Crystal record: CuIn5Se8 (F-43m)

CuIn5Se8 was modelled from CuAl5Se8 (F-43m) by replacing Al by In.

How was it computed?
We optimised the atoms and lattice with plane-wave r2SCAN in our DFT code, keeping the symmetry. For comparison we relaxed it with PBEsol (our DFT code), the machine-learned potential SevenNet-l3i5 and LDA (GPAW).

Computing times, on virtual CPUs of a shared Intel Xeon (Granite Rapids) server
Method | k-points | One run
r2SCAN (our DFT code) | 5×5×5 | 3.8 min on 1 CPU
PBEsol (our DFT code) | 5×5×5 | 3.4 min on 1 CPU
LDA (GPAW) | 5×5×5 | not given
TPSS (VASP) | 5×5×5 | not given
SevenNet-l3i5 | n/a | under 1 s on 1 CPU
One run is the wall time to compute the 14-atom cell from scratch, at fixed geometry with those k-points, plus any analysis of its bands, orbitals and charges, which differs between methods.

The density of states is a broadened average over interpolated bands, and can be 20% or more from the value at the Fermi level itself.

Where are the atoms?
The crystal is cubic (F-43m). Its primitive cell in POSCAR format:
CuIn5Se8
1.0
0 5.6326 5.6326
5.6326 0 5.6326
5.6326 5.6326 0
In Cu Se
5 1 8
Direct
0.75 0.75 0.75
0.6047 0.1318 0.1318
0.1318 0.6047 0.1318
0.1318 0.1318 0.1318
0.1318 0.1318 0.6047
0.5 0.5 0.5
0.8843 0.8843 0.3471
0.8843 0.8843 0.8843
0.8843 0.3471 0.8843
0.3471 0.8843 0.8843
0.8797 0.3734 0.3734
0.3734 0.8797 0.3734
0.3734 0.3734 0.3734
0.3734 0.3734 0.8797

What is known of its stability?
At 0 K, r2SCAN finds no imaginary vibration at the zone centre.

What does the calculation predict?
Property | r2SCAN | PBEsol | SevenNet-l3i5 | LDA
Formation energy (eV/atom) | −0.639 | −0.462 | −0.472 | −0.461
Volume per atom (Å³) | 25.53 | 25.07 | 26.48 | 24.25
Bulk modulus (GPa) | n/a | n/a | 53 | n/a
Density of states within 0.4 eV of E_F (states/eV per atom) | 0.27 | 0.26 | n/a | 0.25
Highest phonon at Γ (cm⁻¹) | 216 | 213 | 188 | n/a

It has no band gap in r2SCAN, and the states at the Fermi level are mainly Se p and Cu d.